Relaxed structures: Pb2ZrTiO6

One point defect at a time was put into Pb2ZrTiO6: Zr-on-Ti antisite; Ti-on-Zr antisite. The perfect cell has 40 atoms. Its lattice was held, and the atoms relaxed.

A neutral Zr-on-Ti antisite in Pb2ZrTiO6 (Imm2), 40-atom cell, relaxed in PBE (Quantum ESPRESSO):
{"group": "Fmm2", "cell": {"a": 11.613, "b": 16.195, "c": 11.834}, "sites": [["O", "8c", 0, 0.1207, 0.9747], ["O", "8c", 0, 0.1266, 0.4674], ["O", "8d", 0.1157, 0, 0.35], ["O", "8d", 0.1173, 0, 0.8568], ["O", "8d", 0.1225, 0, 0.1007], ["O", "8d", 0.1342, 0, 0.6033], ["O", "16e", 0.1256, 0.2458, 0.8501], ["O", "16e", 0.1329, 0.2497, 0.6059], ["O", "16e", 0.2455, 0.1293, 0.2249], ["Pb", "8c", 0, 0.1229, 0.7722], ["Pb", "8c", 0, 0.1233, 0.2634], ["Pb", "16e", 0.2456, 0.1292, 0.0217], ["Ti", "4a", 0, 0, 0.0002], ["Ti", "8b", 0.25, 0.25, 0.251], ["Zr", "4a", 0, 0, 0.494], ["Zr", "8c", 0, 0.2491, 0.9977], ["Zr", "8d", 0.2475, 0, 0.7465]]}

A neutral Ti-on-Zr antisite in Pb2ZrTiO6 (Imm2), 40-atom cell, relaxed in PBE (Quantum ESPRESSO):
{"group": "Fmm2", "cell": {"a": 11.613, "b": 16.195, "c": 11.834}, "sites": [["O", "8c", 0, 0.1219, 0.225], ["O", "8c", 0, 0.1296, 0.724], ["O", "8d", 0.1233, 0, 0.3477], ["O", "8d", 0.1236, 0, 0.5983], ["O", "8d", 0.1278, 0, 0.1021], ["O", "8d", 0.1359, 0, 0.8549], ["O", "16e", 0.1174, 0.246, 0.1052], ["O", "16e", 0.124, 0.248, 0.3488], ["O", "16e", 0.2455, 0.1207, 0.4728], ["Pb", "8c", 0, 0.1248, 0.5193], ["Pb", "8c", 0, 0.1281, 0.0252], ["Pb", "16e", 0.2403, 0.1206, 0.2685], ["Ti", "4a", 0, 0, 0.2522], ["Ti", "8c", 0, 0.2487, 0.7494], ["Ti", "8d", 0.2465, 0, 0.0021], ["Zr", "4a", 0, 0, 0.7498], ["Zr", "8b", 0.25, 0.25, 0.4964]]}
